Relaxed structures from a DFT study of Nb on Si's site in SiO2 (P3221)

They can include metastable forms and reference structures, such as a clean host or a free molecule. Learned potentials proposed many of the starting structures, and made any amorphous part.

A periodic cell (NbO48Si23, charge +1), relaxed in r2SCAN:
72
Lattice="-4.9196 -8.521 0 -9.8392 0 0 0 0 -10.8317" pbc="T T T"
O -11.955 -5.97 -10.27
O -9.53 -1.891 -10.304
O -6.993 -5.996 -10.211
O -4.632 -1.724 -10.178
O -9.455 -6.681 -9.685
O -7.068 -2.526 -9.661
O -2.162 -2.517 -9.683
O -4.534 -6.752 -9.596
Si -10.933 -6.449 -9.131
Si -8.586 -2.459 -9.146
Si -6.029 -6.499 -9.011
Si -3.612 -2.243 -9.035
O -11.466 -7.904 -8.565
O -9.086 -3.824 -8.472
O -6.554 -7.885 -8.375
O -4.146 -3.617 -8.38
O -8.676 -1.354 -7.916
O -3.523 -1.128 -7.87
O -10.971 -5.474 -7.844
O -5.984 -5.386 -7.832
Nb -12.565 -8.519 -7.218
Si -10.008 -4.323 -7.228
Si -5.092 -4.197 -7.215
Si -2.575 0 -7.221
O -8.443 -7.392 -6.574
O -10.901 -3.133 -6.613
O -6.053 -3.043 -6.602
O -13.595 -7.163 -6.532
O -9.066 -4.904 -6.06
O -1.635 -0.636 -6.066
O -4.173 -4.697 -5.968
O -6.551 -0.618 -5.873
Si -8.532 -6.279 -5.407
Si -10.949 -2.022 -5.432
Si -3.667 -6.062 -5.298
Si -6.014 -2.072 -5.31
O -11.988 -5.995 -4.782
O -7.083 -6.007 -4.758
O -9.454 -1.771 -4.846
O -4.537 -1.841 -4.756
O -9.552 -6.799 -4.265
O -7.037 -2.555 -4.174
O -2.074 -2.528 -4.232
O -4.611 -6.634 -4.141
Si -10.999 -6.547 -3.606
Si -6.111 -6.483 -3.558
Si -8.531 -2.283 -3.607
Si -3.534 -2.314 -3.573
O -11.567 -7.923 -2.989
O -6.582 -7.906 -2.975
O -9.109 -3.659 -3.014
O -4.091 -3.695 -2.946
O -10.918 -5.462 -2.42
O -6.08 -5.365 -2.395
O -8.502 -1.157 -2.45
O -3.51 -1.172 -2.43
Si -10.008 -4.276 -1.823
Si -5.087 -4.246 -1.788
Si -7.577 0 -1.805
Si -2.594 0 -1.805
O -13.423 -7.364 -1.162
O -8.43 -7.348 -1.182
O -11.001 -3.156 -1.218
O -5.997 -3.059 -1.192
O -9.014 -4.827 -0.663
O -4.191 -4.864 -0.595
O -6.65 -0.598 -0.62
O -1.666 -0.617 -0.633
Si -1.192 -2.04 -0.052
Si -8.453 -6.208 -0.038
Si -3.61 -6.24 -0.004
Si -6.079 -1.974 -0.005

A periodic cell (NbO48Si23, charge -1), relaxed in r2SCAN:
72
Lattice="-4.9196 -8.521 0 -9.8392 0 0 0 0 -10.8317" pbc="T T T"
Si -6.143 -2.022 -10.761
Si -1.168 -2.023 -10.8
Si -8.417 -6.191 -10.712
O -12.03 -5.831 -10.204
O -4.749 -6.676 -10.067
O -9.568 -1.79 -10.115
O -4.679 -1.818 -10.12
O -7.048 -5.971 -9.963
O -9.58 -6.691 -9.692
O -2.204 -2.518 -9.666
O -7.144 -2.517 -9.594
Si -11.042 -6.452 -9.094
Si -8.624 -2.417 -8.959
Si -3.653 -2.334 -8.981
Si -5.892 -6.634 -8.886
O -11.648 -7.861 -8.576
O -6.79 -7.983 -8.534
O -9.172 -3.859 -8.481
O -4.111 -3.737 -8.35
O -4.532 -7.379 -7.855
O -11.003 -5.505 -7.773
O -6.027 -5.4 -7.792
O -3.591 -1.249 -7.785
O -8.681 -1.511 -7.624
Si -2.626 -0.066 -7.259
Nb -12.917 -8.272 -7.246
Si -10.015 -4.367 -7.193
Si -5.019 -4.339 -7.135
O -8.437 -7.456 -6.532
O -10.903 -3.207 -6.51
O -5.872 -3.138 -6.468
O -9.012 -4.943 -6.068
O -1.594 -0.658 -6.149
O -4.032 -4.996 -6.033
O -6.682 -0.602 -6.018
Si -13.302 -6.399 -5.38
Si -8.447 -6.303 -5.409
Si -10.961 -2.016 -5.419
Si -6.052 -1.93 -5.403
O -6.971 -6.051 -4.809
O -9.513 -1.759 -4.751
O -4.595 -1.569 -4.783
O -11.909 -5.97 -4.608
O -9.405 -6.753 -4.191
O -4.523 -6.8 -4.183
O -7.023 -2.493 -4.215
O -2.16 -2.409 -4.242
Si -5.992 -6.516 -3.605
Si -8.485 -2.237 -3.594
Si -3.625 -2.123 -3.627
Si -10.862 -6.547 -3.532
O -4.254 -3.487 -3.055
O -11.318 -7.981 -2.935
O -6.551 -7.873 -2.934
O -9.019 -3.608 -2.931
O -5.979 -5.364 -2.465
O -8.422 -1.085 -2.459
O -3.537 -1.055 -2.417
O -10.763 -5.476 -2.323
Si -5.092 -4.164 -1.859
Si -12.363 -8.495 -1.813
Si -7.486 -8.465 -1.758
Si -9.887 -4.262 -1.731
O -13.204 -7.225 -1.31
O -8.356 -7.304 -1.072
O -10.884 -3.151 -1.118
O -6.073 -3.109 -1.127
O -4.009 -4.708 -0.799
O -8.904 -4.801 -0.575
O -6.643 -0.624 -0.567
O -1.64 -0.645 -0.642
Si -3.585 -6.121 -0.147

A periodic cell (NbO48Si23, charge -3), relaxed in r2SCAN:
72
Lattice="-4.9196 -8.521 0 -9.8392 0 0 0 0 -10.8317" pbc="T T T"
Si -10.984 -2.023 -10.768
Si -6.095 -1.96 -10.823
Si -8.431 -6.256 -10.693
O -4.639 -1.74 -10.161
O -12.065 -5.896 -10.114
O -9.527 -1.808 -10.148
O -4.777 -6.75 -9.945
O -7.074 -6.009 -9.924
O -9.645 -6.825 -9.799
O -7.104 -2.573 -9.748
O -2.202 -2.452 -9.624
Si -11.081 -6.648 -9.033
Si -8.535 -2.431 -8.993
Si -3.682 -2.306 -8.984
Si -5.944 -6.689 -8.773
O -11.685 -8.038 -8.59
O -6.989 -7.994 -8.568
O -9.096 -3.918 -8.61
O -4.19 -3.716 -8.418
O -10.799 -5.616 -7.812
O -6.081 -5.35 -7.78
O -4.853 -7.467 -7.653
O -8.543 -1.625 -7.665
O -3.664 -1.29 -7.727
Si -9.89 -4.418 -7.295
Si -5.102 -4.243 -7.15
Si -2.677 -0.107 -7.237
Nb -13.092 -8.176 -7.031
O -10.822 -3.279 -6.603
O -5.985 -2.992 -6.607
O -8.434 -7.517 -6.422
O -1.607 -0.75 -6.201
O -8.886 -4.929 -6.124
O -4.163 -4.713 -5.929
O -6.78 -0.521 -5.793
Si -13.221 -6.177 -5.533
Si -10.932 -2.106 -5.507
Si -8.428 -6.286 -5.385
Si -6.132 -1.905 -5.412
O -6.963 -6.056 -4.769
O -9.524 -1.825 -4.768
O -4.643 -1.681 -4.766
O -11.894 -5.695 -4.587
O -2.151 -2.494 -4.344
O -9.438 -6.648 -4.181
O -4.424 -6.566 -4.162
O -7.043 -2.611 -4.227
Si -3.583 -2.18 -3.674
Si -10.919 -6.423 -3.564
Si -5.896 -6.444 -3.61
Si -8.486 -2.266 -3.608
O -11.415 -7.859 -2.998
O -4.089 -3.526 -2.963
O -6.408 -7.829 -2.921
O -9.042 -3.589 -2.869
O -5.995 -5.297 -2.453
O -8.403 -1.073 -2.514
O -3.423 -1.023 -2.544
O -10.777 -5.47 -2.261
Si -12.386 -8.45 -1.857
Si -7.397 -8.454 -1.811
Si -5.031 -4.172 -1.83
Si -9.889 -4.277 -1.672
O -13.276 -7.271 -1.235
O -5.965 -3.024 -1.204
O -8.283 -7.321 -1.107
O -10.909 -3.192 -1.052
O -4.062 -4.778 -0.699
O -1.599 -0.678 -0.686
O -6.583 -0.584 -0.673
O -8.883 -4.847 -0.564
Si -3.621 -6.19 -0.03

A periodic cell (NbO48Si23, charge -3, atomic moments summing to 1.3 μB), relaxed in r2SCAN:
72
Lattice="-4.9196 -8.521 0 -9.8392 0 0 0 0 -10.8317" pbc="T T T"
Si -10.982 -2.018 -10.784
Si -6.121 -1.978 -10.791
Si -8.404 -6.221 -10.712
O -4.65 -1.764 -10.163
O -12.059 -5.993 -10.099
O -9.535 -1.803 -10.139
O -7.044 -5.98 -9.951
O -4.777 -6.773 -9.934
O -9.605 -6.775 -9.8
O -7.123 -2.554 -9.686
O -2.206 -2.473 -9.655
Si -11.035 -6.715 -9.029
Si -8.567 -2.411 -8.96
Si -3.677 -2.317 -8.994
Si -5.95 -6.662 -8.762
O -7.008 -7.967 -8.579
O -9.134 -3.896 -8.58
O -11.496 -8.139 -8.54
O -4.162 -3.729 -8.41
O -10.848 -5.644 -7.802
O -6.12 -5.292 -7.803
O -3.653 -1.29 -7.753
O -4.913 -7.403 -7.605
O -8.612 -1.56 -7.649
Si -9.937 -4.439 -7.286
Si -5.102 -4.236 -7.154
Si -2.677 -0.105 -7.25
Nb -13.091 -8.132 -7.113
O -10.872 -3.309 -6.591
O -5.952 -2.975 -6.605
O -8.422 -7.518 -6.418
O -1.628 -0.776 -6.209
O -8.917 -4.943 -6.126
O -4.144 -4.766 -5.961
O -6.608 -0.421 -5.913
Si -13.265 -6.217 -5.477
Si -10.957 -2.123 -5.501
Si -6.083 -1.82 -5.462
Si -8.438 -6.292 -5.386
O -6.976 -6.037 -4.758
O -9.546 -1.853 -4.778
O -4.602 -1.683 -4.768
O -11.916 -5.728 -4.587
O -7.029 -2.503 -4.277
O -2.152 -2.514 -4.313
O -9.446 -6.66 -4.181
O -4.446 -6.588 -4.158
Si -5.923 -6.453 -3.598
Si -10.919 -6.433 -3.558
Si -8.476 -2.247 -3.641
Si -3.586 -2.189 -3.65
O -11.414 -7.86 -2.974
O -6.424 -7.85 -2.94
O -8.989 -3.593 -2.9
O -4.115 -3.529 -2.937
O -8.43 -1.064 -2.529
O -3.432 -1.037 -2.511
O -5.989 -5.324 -2.43
O -10.759 -5.451 -2.279
Si -12.403 -8.465 -1.853
Si -7.406 -8.452 -1.806
Si -5.037 -4.19 -1.794
Si -9.858 -4.255 -1.705
O -13.298 -7.285 -1.242
O -5.996 -3.068 -1.154
O -8.274 -7.29 -1.127
O -10.878 -3.161 -1.094
O -4.045 -4.793 -0.678
O -1.603 -0.658 -0.672
O -6.618 -0.615 -0.665
O -8.861 -4.813 -0.58
Si -3.621 -6.22 -0.02

A periodic cell (NbO48Si23, charge -2, atomic moments summing to 0.7 μB), relaxed in r2SCAN:
72
Lattice="-4.9196 -8.521 0 -9.8392 0 0 0 0 -10.8317" pbc="T T T"
Si -10.981 -2.027 -10.786
Si -6.111 -1.996 -10.808
Si -8.412 -6.224 -10.684
O -12.026 -5.869 -10.195
O -4.652 -1.769 -10.155
O -9.53 -1.814 -10.139
O -4.736 -6.705 -9.971
O -7.041 -5.988 -9.937
O -9.601 -6.759 -9.718
O -7.106 -2.581 -9.695
O -2.197 -2.474 -9.647
Si -11.067 -6.553 -9.07
Si -8.557 -2.45 -8.99
Si -3.665 -2.315 -8.994
Si -5.909 -6.66 -8.812
O -11.715 -7.923 -8.577
O -9.135 -3.915 -8.571
O -6.905 -7.977 -8.549
O -4.159 -3.721 -8.401
O -10.949 -5.536 -7.804
O -6.048 -5.37 -7.77
O -3.628 -1.273 -7.758
O -4.717 -7.433 -7.717
O -8.559 -1.606 -7.664
Si -9.964 -4.391 -7.266
Si -2.657 -0.088 -7.247
Nb -13.021 -8.221 -7.101
Si -5.06 -4.27 -7.146
O -10.858 -3.231 -6.575
O -5.936 -3.043 -6.551
O -8.453 -7.503 -6.468
O -1.587 -0.696 -6.184
O -8.968 -4.947 -6.117
O -4.081 -4.804 -5.978
O -6.761 -0.557 -5.862
Si -10.939 -2.057 -5.474
Si -8.459 -6.298 -5.401
Si -13.244 -6.237 -5.438
Si -6.101 -1.918 -5.395
O -6.989 -6.05 -4.795
O -9.506 -1.801 -4.772
O -4.623 -1.625 -4.77
O -11.924 -5.761 -4.529
O -2.149 -2.438 -4.304
O -9.447 -6.695 -4.19
O -4.489 -6.683 -4.212
O -7.028 -2.579 -4.209
Si -3.596 -2.148 -3.653
Si -5.953 -6.478 -3.624
Si -8.487 -2.27 -3.601
Si -10.904 -6.477 -3.526
O -11.392 -7.921 -2.978
O -4.15 -3.514 -3.016
O -6.482 -7.845 -2.933
O -9.045 -3.615 -2.904
O -5.981 -5.327 -2.479
O -8.421 -1.096 -2.487
O -3.472 -1.039 -2.477
O -10.75 -5.507 -2.242
Si -5.051 -4.171 -1.857
Si -12.389 -8.482 -1.838
Si -7.433 -8.459 -1.781
Si -9.879 -4.281 -1.684
O -13.264 -7.261 -1.274
O -6.006 -3.059 -1.192
O -8.308 -7.318 -1.07
O -10.895 -3.183 -1.081
O -4.041 -4.753 -0.751
O -1.595 -0.664 -0.673
O -8.872 -4.822 -0.555
O -6.619 -0.609 -0.625
Si -3.599 -6.162 -0.089

A periodic cell (NbO48Si23, atomic moments summing to 0.8 μB), relaxed in r2SCAN:
72
Lattice="-4.9196 -8.521 0 -9.8392 0 0 0 0 -10.8317" pbc="T T T"
Si -13.432 -6.252 -10.806
Si -6.099 -1.971 -10.803
O -9.519 -2.012 -10.442
O -11.932 -6.04 -10.245
O -6.979 -5.971 -10.233
O -4.638 -1.724 -10.17
O -9.412 -6.666 -9.682
O -2.171 -2.54 -9.722
O -4.542 -6.697 -9.569
O -7.09 -2.528 -9.644
Si -8.629 -2.402 -9.161
Si -10.906 -6.567 -9.109
Si -6.039 -6.454 -9.001
Si -3.606 -2.244 -9.04
O -11.315 -8.053 -8.617
O -9.115 -3.773 -8.462
O -6.56 -7.839 -8.366
O -4.129 -3.609 -8.361
O -8.831 -1.183 -8.128
O -3.487 -1.119 -7.896
O -10.942 -5.541 -7.846
O -6.032 -5.316 -7.848
Si -10.018 -4.352 -7.247
Si -5.101 -4.168 -7.197
Nb -7.638 -0.009 -7.218
Si -2.551 0 -7.22
O -10.947 -3.199 -6.6
O -6.019 -2.974 -6.6
O -8.408 -7.403 -6.544
O -13.743 -7.336 -6.326
O -9.052 -4.913 -6.08
O -1.638 -0.679 -6.074
O -4.205 -4.752 -5.979
O -6.395 -0.468 -5.814
Si -8.527 -6.278 -5.4
Si -10.954 -2.065 -5.443
Si -3.709 -6.123 -5.286
Si -5.983 -1.956 -5.33
O -9.455 -1.825 -4.878
O -12.011 -5.995 -4.8
O -4.488 -1.859 -4.759
O -7.092 -5.983 -4.72
O -9.558 -6.796 -4.27
O -7.009 -2.487 -4.196
O -2.053 -2.549 -4.211
O -4.6 -6.522 -4.009
Si -11.021 -6.549 -3.639
Si -8.509 -2.272 -3.636
Si -3.519 -2.328 -3.566
Si -6.122 -6.439 -3.509
O -11.584 -7.902 -2.97
O -6.581 -7.882 -2.96
O -9.063 -3.649 -3.011
O -4.101 -3.687 -2.918
O -10.913 -5.452 -2.465
O -8.528 -1.133 -2.486
O -3.5 -1.168 -2.437
O -6.127 -5.338 -2.327
Si -10.008 -4.274 -1.857
Si -7.51 -8.52 -1.804
Si -5.082 -4.245 -1.754
Si -7.6 0 -1.805
O -11.055 -3.179 -1.289
O -8.423 -7.351 -1.175
O -13.45 -7.388 -1.126
O -5.987 -3.065 -1.149
O -9.032 -4.835 -0.69
O -4.144 -4.871 -0.597
O -6.667 -0.619 -0.638
O -1.665 -0.637 -0.644
Si -1.204 -2.083 -0.103
Si -8.446 -6.194 -0.045

A periodic cell (NbO48Si23, charge -2, atomic moments summing to 0.6 μB), relaxed in r2SCAN:
72
Lattice="-4.9196 -8.521 0 -9.8392 0 0 0 0 -10.8317" pbc="T T T"
Si -8.683 -6.222 -10.736
Si -6.064 -1.811 -10.569
O -9.497 -1.948 -10.483
O -4.415 -1.879 -10.31
O -12.044 -5.951 -10.181
O -7.189 -6.005 -10.152
O -7.172 -2.874 -9.909
O -4.694 -6.723 -9.729
O -9.666 -6.663 -9.556
O -2.042 -2.537 -9.635
Si -8.584 -2.48 -9.241
Si -6.116 -6.458 -9.035
Si -3.529 -2.276 -9.039
O -6.208 -0.883 -9.047
Si -11.192 -6.573 -8.873
O -9.156 -3.829 -8.548
O -6.566 -7.851 -8.363
O -4.102 -3.612 -8.341
O -8.664 -1.32 -8.138
O -6.029 -5.324 -7.885
O -3.428 -1.158 -7.864
O -11.148 -5.294 -7.813
Nb -7.178 -0.097 -7.663
Si -10.055 -4.266 -7.284
Si -7.462 -8.512 -7.205
Si -5.072 -4.213 -7.201
O -13.404 -7.42 -6.608
O -8.408 -7.386 -6.554
O -10.842 -3.03 -6.605
O -5.996 -3.058 -6.547
O -9.085 -4.891 -6.133
O -4.175 -4.876 -6.042
O -1.605 -0.568 -6.017
O -6.292 -0.471 -5.915
Si -13.481 -6.313 -5.483
Si -8.534 -6.233 -5.437
Si -10.861 -1.947 -5.42
Si -5.938 -1.927 -5.368
O -12.029 -6.023 -4.807
O -7.103 -5.937 -4.754
O -4.427 -1.896 -4.805
O -9.385 -1.742 -4.818
O -9.539 -6.741 -4.284
O -4.648 -6.704 -4.248
O -1.968 -2.455 -4.204
O -6.951 -2.418 -4.186
Si -11.013 -6.513 -3.669
Si -6.06 -6.336 -3.572
Si -8.434 -2.201 -3.589
Si -3.445 -2.236 -3.582
O -11.492 -7.866 -2.95
O -9.008 -3.567 -2.935
O -6.587 -7.641 -2.782
O -3.934 -3.561 -2.832
O -10.916 -5.353 -2.552
O -3.462 -0.992 -2.558
O -5.979 -5.115 -2.526
O -8.471 -1.05 -2.464
Si -10.027 -4.219 -1.851
Si -12.445 -8.453 -1.777
Si -7.552 -8.408 -1.742
Si -5.053 -4.027 -1.74
O -11.078 -3.119 -1.295
O -13.402 -7.273 -1.211
O -5.908 -2.822 -1.168
O -8.579 -7.382 -1.046
O -9.168 -4.868 -0.649
O -4.225 -4.801 -0.583
O -1.722 -0.611 -0.616
O -6.633 -0.521 -0.601
Si -1.19 -2.041 -0.084
Si -3.645 -6.185 -0.008

A periodic cell (NbO108Si53, charge +1), relaxed in r2SCAN:
162
Lattice="7.3794 -4.2605 -10.8317 0 8.521 -10.8317 7.3794 4.2605 10.8317" pbc="T T T"
O 8.533 5.601 -17.342
O 5.762 3.627 -16.907
Si 6.269 2.233 -16.275
O 7.761 2.469 -15.672
O 7.689 6.162 -14.952
Si 8.691 1.971 -14.434
Si 6.187 6.318 -14.37
Si 11.138 6.275 -14.447
O 8.117 0.61 -13.804
O 5.705 4.905 -13.775
O 10.588 4.891 -13.833
O 8.74 3.121 -13.302
O 11.188 7.388 -13.282
O 6.217 7.433 -13.205
Si 9.67 4.27 -12.652
Si 7.177 0 -12.637
Si 4.763 4.259 -12.63
O 6.253 1.154 -12
O 3.809 5.395 -11.993
O 8.742 5.416 -12.004
O 8.115 -0.61 -11.469
O 5.692 3.657 -11.456
O 10.616 3.651 -11.497
O 8.162 7.922 -11.469
O 13.083 7.878 -11.499
O 3.206 7.892 -11.441
Si 8.69 -1.971 -10.841
Si 6.216 2.269 -10.827
Si 3.758 6.508 -10.828
Si 8.686 6.533 -10.836
O 7.689 2.497 -10.215
O 5.205 6.76 -10.171
O 10.147 6.768 -10.197
O 10.149 1.758 -9.693
O 7.682 6.027 -9.673
O 12.607 5.997 -9.696
O 7.76 -2.471 -9.603
O 5.229 1.773 -9.648
O 2.765 5.99 -9.643
Si 1.24 6.054 -9.15
Si 6.268 -2.233 -9.001
Si 3.765 2.002 -9.014
Si 8.693 2.009 -9.048
Si 6.23 6.261 -9.022
Si 11.156 6.26 -9.04
O 3.27 9.176 -8.544
O 8.164 0.633 -8.388
O 5.699 4.883 -8.373
O 10.636 4.879 -8.398
O 8.179 9.139 -8.393
O 13.142 9.155 -8.367
O 8.756 3.126 -7.883
O 1.154 7.182 -7.936
O 6.297 7.384 -7.859
O 11.258 7.384 -7.882
O 6.323 -1.124 -7.822
O 3.822 3.124 -7.847
Si 7.205 0.082 -7.213
Si 4.759 4.267 -7.215
Si 9.697 4.264 -7.237
Nb 2.178 8.523 -7.22
Si 7.249 8.521 -7.221
Si 12.189 8.521 -7.221
O 11.202 1.138 -6.595
O 6.247 1.231 -6.62
O 3.811 5.427 -6.585
O 8.768 5.417 -6.604
O 13.704 5.386 -6.623
O 6.297 9.66 -6.584
O 11.258 9.658 -6.561
O 0.783 3.627 -6.054
O 10.625 3.643 -6.069
O 3.257 -0.618 -6.045
O 8.126 -0.432 -5.971
O 5.672 3.694 -6.012
O 8.177 7.903 -6.049
O 3.269 7.867 -5.897
Si 3.776 -2 -5.403
Si 1.313 2.251 -5.395
Si 6.211 2.299 -5.402
Si 11.144 2.259 -5.429
Si 8.733 6.521 -5.427
Si 8.62 -1.794 -5.294
Si 3.823 6.422 -5.32
O 10.145 -1.728 -4.8
O 7.678 2.517 -4.771
O 12.608 2.489 -4.795
O 5.298 6.682 -4.77
O 10.206 6.751 -4.809
O 5.228 -1.737 -4.747
O 2.769 2.503 -4.75
O 10.141 1.755 -4.265
O 12.662 6.01 -4.258
O 5.206 10.283 -4.271
O 5.228 1.758 -4.239
O 2.802 5.947 -4.175
O 7.768 5.991 -4.24
O 10.147 10.274 -4.246
Si 3.771 1.991 -3.587
Si 8.687 2.003 -3.615
Si 13.595 1.992 -3.616
Si 6.307 6.19 -3.6
Si 11.189 6.245 -3.627
Si 8.686 10.51 -3.608
O 8.157 0.609 -2.986
O 13.073 0.603 -2.988
O 5.747 4.813 -2.988
O 10.654 4.868 -2.98
O 8.162 9.122 -2.972
O 3.239 0.61 -2.945
O 11.239 7.366 -2.463
O 3.853 3.101 -2.413
O 8.779 3.11 -2.439
O 13.632 3.107 -2.444
O 6.331 7.306 -2.44
O 8.742 11.628 -2.441
Si 2.291 -0.008 -1.792
Si 7.226 0.032 -1.793
Si 12.143 0.003 -1.813
Si 4.792 4.261 -1.805
Si 9.719 4.261 -1.805
Si 7.225 8.49 -1.819
O 6.332 1.217 -1.172
O 3.852 5.421 -1.198
O 8.78 5.414 -1.173
O 6.215 9.61 -1.239
O 1.36 1.142 -1.143
O 11.239 1.158 -1.15
O 5.746 3.709 -0.621
O 10.652 3.654 -0.629
O 8.153 7.913 -0.624
Si 6.185 10.725 -0.074
Si 6.307 2.331 -0.01
Si 11.188 2.277 0.016
Si 3.77 6.531 -0.024
Si 8.686 6.52 0.004
O 7.688 10.879 0.508
O 7.768 2.529 0.629
O 12.662 2.51 0.646
O 2.8 2.574 0.565
O 5.227 6.764 0.627
O 10.14 6.768 0.655
O 5.297 1.838 1.158
O 10.207 1.769 1.199
O 7.678 6.004 1.16
Si 3.823 2.1 1.709
Si 8.734 1.999 1.816
Si 6.21 6.223 1.79
O 5.673 4.828 2.401
O 8.127 8.953 2.36
O 10.627 4.878 2.458
O 3.809 3.097 2.973
O 8.768 3.105 2.992
O 6.245 7.293 3.007
Si 4.759 4.255 3.604
Si 9.698 4.258 3.625
Si 7.205 8.439 3.602
O 8.758 5.395 4.271
O 5.698 3.639 4.763
Si 6.23 2.261 5.411
O 7.683 2.494 6.061
O 7.689 6.023 6.604

A periodic cell (NbO108Si53, charge -1), relaxed in r2SCAN:
162
Lattice="7.3794 -4.2605 -10.8317 0 8.521 -10.8317 7.3794 4.2605 10.8317" pbc="T T T"
O 7.753 5.383 -18.73
O 5.705 3.617 -17.016
Si 6.243 2.269 -16.325
O 7.693 2.619 -15.7
O 7.715 5.98 -15.047
Si 8.667 2.067 -14.529
Si 6.251 6.255 -14.45
Si 11.172 6.298 -14.386
O 8.025 0.702 -13.97
O 5.692 4.903 -13.768
O 10.655 4.898 -13.766
O 8.738 3.149 -13.328
O 6.296 7.407 -13.312
O 11.274 7.378 -13.188
Si 7.199 0.083 -12.729
Si 4.761 4.275 -12.612
Si 9.677 4.272 -12.649
O 6.262 1.194 -12.03
O 3.79 5.392 -11.964
O 8.73 5.412 -12.012
O 8.279 -0.454 -11.666
O 10.578 3.624 -11.472
O 3.192 7.898 -11.459
O 8.146 7.919 -11.485
O 5.699 3.672 -11.44
O 13.163 7.912 -11.449
Si 8.661 6.531 -10.85
Si 11.129 2.25 -10.84
Si 6.217 2.271 -10.823
Si 3.716 6.519 -10.803
Si 13.604 6.511 -10.804
O 7.684 2.465 -10.183
O 10.116 6.75 -10.199
O 5.181 6.771 -10.178
O 7.548 -2.431 -10.112
O 10.148 1.744 -9.661
O 5.216 1.778 -9.657
O 7.651 6.029 -9.694
O 12.568 6.02 -9.663
O 2.739 6.013 -9.617
Si 6.388 -2.383 -8.952
Si 3.766 2.013 -8.998
Si 8.683 1.95 -9.016
Si 1.255 6.099 -8.979
Si 11.099 6.224 -9.032
Si 6.2 6.26 -9.033
O 12.854 9.071 -8.566
O 3.132 9.246 -8.544
O 8.199 0.558 -8.382
O 10.586 4.813 -8.436
O 5.694 4.87 -8.399
O 8.125 9.139 -8.41
O 6.27 -1.134 -7.878
O 6.283 7.367 -7.859
O 3.833 3.126 -7.825
O 8.74 3.068 -7.842
O 11.111 7.289 -7.818
O 1.201 7.007 -7.649
Si 12.075 8.483 -7.301
Nb 1.833 8.781 -7.255
Si 7.265 -0.076 -7.208
Si 9.681 4.225 -7.231
Si 4.778 4.279 -7.202
Si 7.222 8.514 -7.227
O 11.234 1.152 -6.601
O 13.706 5.342 -6.591
O 3.875 5.443 -6.561
O 8.764 5.384 -6.588
O 6.29 9.646 -6.561
O 11.179 9.61 -6.57
O 6.395 1.125 -6.55
O 3.256 -0.655 -6.066
O 8.207 -0.728 -6.072
O 0.817 3.601 -6.074
O 5.754 3.642 -6.081
O 10.643 3.64 -6.069
O 8.184 7.892 -6.085
O 3.167 7.975 -5.994
Si 8.775 -2.128 -5.411
Si 3.782 -2.037 -5.424
Si 1.339 2.231 -5.404
Si 6.308 2.274 -5.428
Si 11.18 2.261 -5.427
Si 8.696 6.51 -5.43
Si 3.75 6.607 -5.427
O 5.247 -1.804 -4.799
O 2.81 2.443 -4.779
O 12.648 2.487 -4.802
O 7.755 2.553 -4.768
O 10.145 6.739 -4.763
O 5.224 6.83 -4.783
O 10.155 -1.648 -4.654
O 5.307 1.789 -4.256
O 2.763 6.028 -4.265
O 7.674 6.027 -4.276
O 12.629 6.063 -4.298
O 10.199 1.765 -4.244
O 5.247 10.313 -4.22
O 10.158 10.267 -4.245
Si 3.838 1.961 -3.626
Si 8.742 2.018 -3.603
Si 13.625 2.005 -3.604
Si 6.213 6.282 -3.64
Si 11.179 6.262 -3.615
Si 8.694 10.534 -3.624
O 3.394 0.53 -3.018
O 8.188 0.641 -2.979
O 13.113 0.626 -2.953
O 5.659 4.894 -3.034
O 10.694 4.873 -2.953
O 8.149 9.168 -2.962
O 3.861 3.078 -2.453
O 13.655 3.148 -2.462
O 8.769 11.679 -2.486
O 8.825 3.119 -2.423
O 6.305 7.367 -2.444
O 11.235 7.378 -2.446
Si 2.374 0.016 -1.867
Si 7.234 0.023 -1.833
Si 12.205 0.025 -1.752
Si 4.764 4.271 -1.845
Si 9.767 4.258 -1.772
Si 7.224 8.523 -1.802
O 1.538 1.289 -1.368
O 6.301 1.174 -1.197
O 3.823 5.398 -1.18
O 8.816 5.41 -1.155
O 11.292 1.181 -1.117
O 6.282 9.649 -1.14
O 5.757 3.696 -0.706
O 8.175 7.904 -0.652
O 10.685 3.658 -0.595
Si 1.325 2.387 -0.198
Si 6.236 2.307 -0.046
Si 8.696 6.528 0.006
Si 11.231 2.281 0.085
O 7.676 2.523 0.634
O 2.73 2.67 0.562
O 5.213 6.759 0.632
O 10.135 6.789 0.681
O 7.68 10.956 0.691
O 12.621 2.532 0.788
O 10.122 1.744 1.147
O 5.186 1.842 1.088
O 7.67 6.014 1.148
Si 3.721 2.108 1.697
Si 8.68 1.995 1.787
Si 6.208 6.224 1.79
O 8.111 8.905 2.329
O 5.689 4.819 2.389
O 10.614 4.891 2.464
O 3.795 3.132 2.948
O 8.75 3.104 2.962
O 6.243 7.271 3.027
Si 4.762 4.249 3.587
Si 9.695 4.233 3.614
Si 7.221 8.423 3.599
O 8.75 5.356 4.281
O 5.697 3.63 4.75
Si 6.226 2.26 5.418
O 7.7 2.504 6.031
O 7.715 6.03 6.606
